Relaxed structures: CoRh2Se4

In CoRh2Se4, every Co atom was replaced by Mn, Zn or Cd. Each began in the structure of CoRh2Se4, and the atoms and the lattice relaxed within its symmetry.

CoRh2Se4 (C2/m), spin-polarized, relaxed in r2SCAN (VASP):
{"group": "C2/m", "cell": {"a": 12.612, "b": 3.723, "c": 6.498, "beta": 120.87}, "sites": [["Co", "2a", 0, 0, 0], ["Rh", "4i", 0.2453, 0.5, 0.7543], ["Se", "4i", 0.1305, 0, 0.801], ["Se", "4i", 0.1308, 0.5, 0.2977]]}

MnRh2Se4 (C2/m), spin-polarized, relaxed in PBEsol (VASP):
{"group": "C2/m", "cell": {"a": 12.421, "b": 3.747, "c": 6.495, "beta": 121.26}, "sites": [["Mn", "2a", 0, 0, 0], ["Rh", "4i", 0.2444, 0.5, 0.7551], ["Se", "4i", 0.1287, 0, 0.7958], ["Se", "4i", 0.1329, 0.5, 0.3017]]}

ZnRh2Se4 (C2/m), relaxed in PBEsol (VASP):
{"group": "C2/m", "cell": {"a": 12.362, "b": 3.787, "c": 6.637, "beta": 121.82}, "sites": [["Rh", "4i", 0.2471, 0, 0.2544], ["Se", "4i", 0.1322, 0.5, 0.9548], ["Se", "4i", 0.137, 0, 0.4809], ["Zn", "2a", 0, 0, 0]]}

CdRh2Se4 (C2/m), relaxed in PBEsol (VASP):
{"group": "C2/m", "cell": {"a": 13.438, "b": 3.791, "c": 6.584, "beta": 119.05}, "sites": [["Cd", "2a", 0, 0, 0], ["Rh", "4i", 0.2497, 0, 0.2577], ["Se", "4i", 0.1465, 0.5, 0.9728], ["Se", "4i", 0.1476, 0, 0.4886]]}

MnRh2Se4 (C2/m), held on the lattice of CoRh2Se4, spin-polarized, relaxed in r2SCAN (VASP):
{"group": "C2/m", "cell": {"a": 12.612, "b": 3.722, "c": 6.496, "beta": 120.9}, "sites": [["Mn", "2a", 0, 0, 0], ["Rh", "4i", 0.2475, 0.5, 0.7551], ["Se", "4i", 0.1322, 0, 0.7956], ["Se", "4i", 0.1329, 0.5, 0.3058]]}

MnRh2Se4 (C2/m), held on the lattice of CoRh2Se4, spin-polarized, relaxed in PBEsol (VASP):
{"group": "C2/m", "cell": {"a": 11.863, "b": 3.652, "c": 6.307, "beta": 119.83}, "sites": [["Mn", "2a", 0, 0, 0], ["Rh", "4i", 0.234, 0.5, 0.7131], ["Se", "4i", 0.1114, 0, 0.4442], ["Se", "4i", 0.1301, 0.5, 0.9721]]}
